Relaxed structures: Ba3Ca4

Films of Ba3Ca4 were cut with (001) or (101) faces. Each has the bulk's composition, and bare surfaces. Indices refer to the conventional cell of the ordered crystal (I4/mmm). On the cubic axes of the simpler crystal in which Ca and Ba aren't told apart, (001) is of the type {100} and (101) is of the type {710}. The in-plane lattice was held at the bulk's, and all atoms relaxed.

Ba3Ca4 (I4/mmm), relaxed in PBEsol (VASP):
{"group": "I4/mmm", "cell": {"a": 4.636, "c": 31.055}, "sites": [["Ba", "2a", 0, 0, 0], ["Ba", "4e", 0, 0, 0.2923], ["Ca", "4e", 0, 0, 0.1347], ["Ca", "4e", 0, 0, 0.4263]]}

The (001) surface of Ba3Ca4 (I4/mmm), 15.5 Å film, relaxed in r2SCAN (VASP):
7
Lattice="4.8163 0 0 0 4.8163 0 0 0 25.9064" pbc="T T F"
Ba 0 0 6.291
Ca 2.408 2.408 8.707
Ca 0 0 10.565
Ba 2.408 2.408 12.953
Ca 0 0 15.342
Ca 2.408 2.408 17.2
Ba 0 0 19.615

The (001) surface of Ba3Ca4 (I4/mmm), 15.5 Å film, relaxed in PBEsol (VASP):
7
Lattice="4.6354 0 0 0 4.6354 0 0 0 25.9064" pbc="T T F"
Ba 0 0 6.411
Ca 2.318 2.318 8.801
Ca 0 0 10.642
Ba 2.318 2.318 12.953
Ca 0 0 15.265
Ca 2.318 2.318 17.106
Ba 0 0 19.496

The (101) surface of Ba3Ca4 (I4/mmm), 9.2 Å film, relaxed in r2SCAN (VASP):
14
Lattice="4.8163 0 0 -2.4082 15.9216 0 0 0 21.4959" pbc="T T F"
Ca 2.408 2.243 6.538
Ba 2.408 6.449 6.826
Ca 2.408 10.837 7.944
Ba 2.408 15.104 8.286
Ca 0 3.695 9.029
Ba 0 8.338 9.924
Ca 0 12.547 10.615
Ca 2.408 1.293 10.881
Ba 2.408 5.502 11.572
Ca 2.408 10.145 12.467
Ba 2.408 14.658 13.21
Ca 0 3.003 13.552
Ba 0 7.391 14.67
Ca 0 11.597 14.957

The (101) surface of Ba3Ca4 (I4/mmm), 9.2 Å film, relaxed in PBEsol (VASP):
14
Lattice="4.6354 0 0 -2.3177 15.7016 0 0 0 21.4959" pbc="T T F"
Ca 2.318 2.159 6.717
Ba 2.318 6.312 6.956
Ca 2.318 10.658 7.995
Ba 2.318 14.866 8.422
Ca 0 3.68 9.124
Ba 0 8.186 9.925
Ca 0 12.321 10.619
Ca 2.318 1.328 10.877
Ba 2.318 5.463 11.571
Ca 2.318 9.968 12.372
Ba 2.318 14.484 13.074
Ca 0 2.991 13.5
Ba 0 7.337 14.54
Ca 0 11.49 14.779
